Relaxed structures: ZrSeTe

In ZrSeTe, every Zr atom was replaced by Ti or Hf. Each began in the structure of ZrSeTe, and the atoms and the lattice relaxed within its symmetry.

ZrSeTe (P63mc), relaxed in BEEF-vdW (VASP):
{"group": "P6_3mc", "cell": {"a": 3.905, "c": 14.182}, "sites": [["Se", "2a", 0, 0, 0.105], ["Te", "2b", "1/3", "2/3", 0.8666], ["Zr", "2b", "1/3", "2/3", 0.4999]]}

ZrSeTe (P63mc), relaxed in HSE06+D3(BJ) (our DFT code):
{"group": "P6_3mc", "cell": {"a": 3.814, "c": 12.64}, "sites": [["Se", "2a", 0, 0, 0.1181], ["Te", "2b", "1/3", "2/3", 0.8535], ["Zr", "2b", "1/3", "2/3", 0.4999]]}

ZrSeTe (P63mc), relaxed in optB88-vdW (CP2K):
{"group": "P6_3mc", "cell": {"a": 3.904, "c": 13.408}, "sites": [["Se", "2a", 0, 0, 0.1118], ["Te", "2b", "1/3", "2/3", 0.8594], ["Zr", "2b", "1/3", "2/3", 0.5003]]}

TiSeTe (P63mc), relaxed in r2SCAN+D3(BJ) (our DFT code) (doubtful: two programs disagree under rVV10):
{"group": "P6_3mc", "cell": {"a": 3.646, "c": 13.098}, "sites": [["Se", "2a", 0, 0, 0.1082], ["Te", "2b", "1/3", "2/3", 0.8622], ["Ti", "2b", "1/3", "2/3", 0.501]]}

TiSeTe (P63mc), relaxed in BEEF-vdW (VASP):
{"group": "P6_3mc", "cell": {"a": 3.676, "c": 13.868}, "sites": [["Se", "2a", 0, 0, 0.1033], ["Te", "2b", "1/3", "2/3", 0.8673], ["Ti", "2b", "1/3", "2/3", 0.5009]]}

TiSeTe (P63mc), relaxed in HSE06+D3(BJ) (our DFT code):
{"group": "P6_3mc", "cell": {"a": 3.577, "c": 12.522}, "sites": [["Se", "2a", 0, 0, 0.1142], ["Te", "2b", "1/3", "2/3", 0.8569], ["Ti", "2b", "1/3", "2/3", 0.5004]]}

HfSeTe (P63mc), relaxed in r2SCAN+D3(BJ) (our DFT code):
{"group": "P6_3mc", "cell": {"a": 3.867, "c": 13.232}, "sites": [["Hf", "2b", "1/3", "2/3", 0.4996], ["Se", "2a", 0, 0, 0.1101], ["Te", "2b", "1/3", "2/3", 0.8618]]}

HfSeTe (P63mc), relaxed in rVV10 (our DFT code):
{"group": "P6_3mc", "cell": {"a": 3.901, "c": 13.229}, "sites": [["Hf", "2b", "1/3", "2/3", 0.4999], ["Se", "2a", 0, 0, 0.1128], ["Te", "2b", "1/3", "2/3", 0.8588]]}

HfSeTe (P63mc), relaxed in BEEF-vdW (VASP):
{"group": "P6_3mc", "cell": {"a": 3.884, "c": 14.164}, "sites": [["Hf", "2b", "1/3", "2/3", 0.4994], ["Se", "2a", 0, 0, 0.104], ["Te", "2b", "1/3", "2/3", 0.8682]]}

HfSeTe (P63mc), relaxed in HSE06+D3(BJ) (our DFT code):
{"group": "P6_3mc", "cell": {"a": 3.812, "c": 12.669}, "sites": [["Hf", "2b", "1/3", "2/3", 0.4994], ["Se", "2a", 0, 0, 0.1168], ["Te", "2b", "1/3", "2/3", 0.8553]]}

HfSeTe (P63mc), relaxed in optB88-vdW (CP2K):
{"group": "P6_3mc", "cell": {"a": 3.884, "c": 13.365}, "sites": [["Hf", "2b", "1/3", "2/3", 0.4997], ["Se", "2a", 0, 0, 0.1104], ["Te", "2b", "1/3", "2/3", 0.8614]]}

TiSeTe (P63mc), held on the lattice of ZrSeTe, relaxed in r2SCAN+D3(BJ) (our DFT code):
{"group": "P6_3mc", "cell": {"a": 3.892, "c": 13.2}, "sites": [["Se", "2a", 0, 0, 0.0989], ["Te", "2b", "1/3", "2/3", 0.8702], ["Ti", "2b", "1/3", "2/3", 0.5024]]}

TiSeTe (P63mc), held on the lattice of ZrSeTe, relaxed in rVV10 (our DFT code):
{"group": "P6_3mc", "cell": {"a": 3.918, "c": 13.242}, "sites": [["Se", "2a", 0, 0, 0.1013], ["Te", "2b", "1/3", "2/3", 0.8674], ["Ti", "2b", "1/3", "2/3", 0.5028]]}

TiSeTe (P63mc), held on the lattice of ZrSeTe, relaxed in BEEF-vdW (VASP):
{"group": "P6_3mc", "cell": {"a": 3.905, "c": 14.181}, "sites": [["Se", "2a", 0, 0, 0.0931], ["Te", "2b", "1/3", "2/3", 0.8764], ["Ti", "2b", "1/3", "2/3", 0.5021]]}

TiSeTe (P63mc), held on the lattice of ZrSeTe, relaxed in HSE06+D3(BJ) (our DFT code):
{"group": "P6_3mc", "cell": {"a": 3.814, "c": 12.642}, "sites": [["Se", "2a", 0, 0, 0.1053], ["Te", "2b", "1/3", "2/3", 0.8647], ["Ti", "2b", "1/3", "2/3", 0.5015]]}
